AgBSiO4 (I-4)

This crystal was derived from AgBGeO4 (I-4) by replacing Ge by Si.

Method
Our DFT code relaxed the cell in r2SCAN, with our DFT code's soft PAW datasets, plane waves to 500 eV, Gaussian smearing of 0.1 eV. That geometry also served for G0W0@PBEsol (VASP). A copy was also relaxed with PBEsol (VASP).

Computing times, on virtual CPUs of a shared AMD EPYC server
Method | k-points | One run
r2SCAN (our DFT code) | 11×11×11 | 1.9 min on 1 CPU
r2SCAN (VASP) | 11×11×11 | not given
PBEsol (VASP) | 11×11×11 | not given
r2SCAN+rVV10 (VASP) | 11×11×11 | not given
MS-PBEl (VASP) | 11×11×11 | not given
HSE06 (our DFT code) | 6×6×6 | 46 s on 2 CPUs
G0W0@PBEsol (VASP) | 4×4×4 | not given
evGW0@PBEsol (VASP) | 4×4×4 | not given
RPA@r2SCAN (VASP) | n/a | not given
One run is the wall time to compute the 7-atom cell from scratch, at fixed geometry with those k-points, plus any analysis of its bands, orbitals and charges, which differs between methods. The RPA's time for a cell covers about twenty starts of its program, on the primitive cell and several k-meshes, which count as one run.

The G0W0@PBEsol gap is rough, as its basis and k-mesh aren't fully converged.

Structure
The crystal is tetragonal (I-4). Its primitive cell in JSON:
{"lattice_angstrom": [[-2.3784, 2.3784, 3.4673], [2.3784, -2.3784, 3.4673], [2.3784, 2.3784, -3.4673]], "species": ["B", "O", "O", "O", "O", "Si", "Ag"], "fractional": [[0.25, 0.75, 0.5], [0.267, 0.6341, 0.1627], [0.3659, 0.5286, 0.6329], [0.4714, 0.1043, 0.8373], [0.8957, 0.733, 0.3671], [0.5, 0.5, 0.0], [0.0, 0.0, 0.0]]}

Stability
At 0 K, the machine-learned potential MACE-MPA-0 finds no imaginary vibration in a supercell of 56 atoms. The RPA's numerical error is about 5 meV per atom in a crystal with a clear gap and 15 in one without, or at times three times that, so it doesn't resolve smaller differences. In RPA@r2SCAN (VASP), at the r2SCAN geometry, this crystal's formation energy from the elements is −2.256 eV/atom.

Properties
Method | Band gap (eV) | Formation energy (eV/atom) | Volume per atom (Å³) | Harmonic-mean electron mass (m_e)
r2SCAN | 3.07 | −2.219 | 11.21 | 0.504
G0W0@PBEsol | 4.93 | n/a | n/a | n/a
PBEsol | 2.43 | −2.108 | 11.15 | 0.488

In r2SCAN the gap is indirect; the valence edge is mainly Ag d and O p; the conduction edge is mainly Ag s and O s. The self-consistent evGW0@PBEsol in the program VASP gives a band gap of 5.29 eV. The cohesive energies that follow leave out zero-point motion and spin-orbit coupling. Auxiliary-field quantum Monte Carlo (AFQMC, in our DFT code with VASP) gives a cohesive energy of 5.79 ± 0.08 eV/atom at the r2SCAN geometry, while PBEsol gives 6.09, r2SCAN gives 5.77, Hartree-Fock gives 3.97 and the RPA on Hartree-Fock's orbitals gives 5.42.